Crystal record: FeCoPt2Ni3 (P2/m)

This crystal was built from Co2Pt2Ni3 (R-3m; itself made from Ni by substitution) by replacing 50% of the Co by Fe in an ordered pattern.

Structure relaxed by PBEsol in our DFT code. Also run on that structure: the hybrid HSE06 (our DFT code). Relaxed separately: the machine-learned potential MACE-MPA-0.

Computing times, on virtual CPUs of a shared AMD EPYC server
Method | k-points | One run
PBEsol (our DFT code) | 13×8×3 | 86 s on 4 CPUs
r2SCAN (VASP) | 13×8×3 | not given
v2-sregTM (VASP) | 13×8×3 | not given
HSE06 (our DFT code) | 12×8×3 | 3 min on 16 CPUs
MACE-MPA-0 | n/a | under 1 s on 1 CPU
PBEsol+DMFT (w2dynamics) | 14×8×2 | not given
One run is the wall time to compute the 14-atom cell from scratch, at fixed geometry with those k-points, plus any analysis of its bands, orbitals and charges, which differs between methods. DMFT's k-points and times are for primitive cells, which can have fewer atoms, and one run covers its bands and all the iterations of its loop.

HSE06 tends to make a metal's bands too wide and its moments too large, so a GGA is often nearer to measurement. Bulk FeCoPt2Ni3 was computed with parallel spins. At its relaxed geometry under PBEsol, the lower of two antiparallel starts ends within 15 meV per magnetic atom, so the true order is left open.

data_FeCoPt2Ni3
_symmetry_space_group_name_H-M 'P2/m'
_symmetry_Int_Tables_number 10
_cell_length_a 4.513
_cell_length_b 2.62
_cell_length_c 14.532
_cell_angle_alpha 90
_cell_angle_beta 96.15
_cell_angle_gamma 90
loop_
_atom_site_label
_atom_site_fract_x
_atom_site_fract_y
_atom_site_fract_z
Fe1 0.7114 0 0.1347
Co1 0.2118 0.5 0.1355
Ni1 0 0 0
Ni2 0.5 0.5 0
Ni3 0.145 0 0.4348
Ni4 0.3558 0.5 0.566
Pt1 0.0723 0.5 0.7155
Pt2 0.427 0 0.2842

At 0 K, MACE-MPA-0 finds no imaginary vibration at the zone centre. Its PBEsol energy of mixing from Co2Pt2Ni3 and Fe2Pt2Ni3 in the R-3m structure is −10 meV/atom.

Property | Method and value
Formation energy (eV/atom) | PBEsol gives 0.015, MACE-MPA-0 gives −0.004
Spin moment per atom (μB) | PBEsol gives 1.01, HSE06 gives 1.20
Volume per atom (Å³) | PBEsol gives 12.20, MACE-MPA-0 gives 12.86
Bulk modulus (GPa) | MACE-MPA-0 gives 206

It has no band gap in PBEsol. It has none in HSE06 either. Dynamical mean-field theory (PBEsol+DMFT in w2dynamics; U = 7.3 eV and J = 0.88 eV on Co d; U = 6.6 eV and J = 0.82 eV on Fe d; U = 8.5 eV and J = 0.93 eV on Ni d) describes the paramagnet at 600 K. Such results depend on U and J. The paramagnet is a bad metal, in which d electrons of Fe scatter too strongly to form quasiparticles, so it has no mass enhancement. It has unscreened d moments of up to 2.6 μB.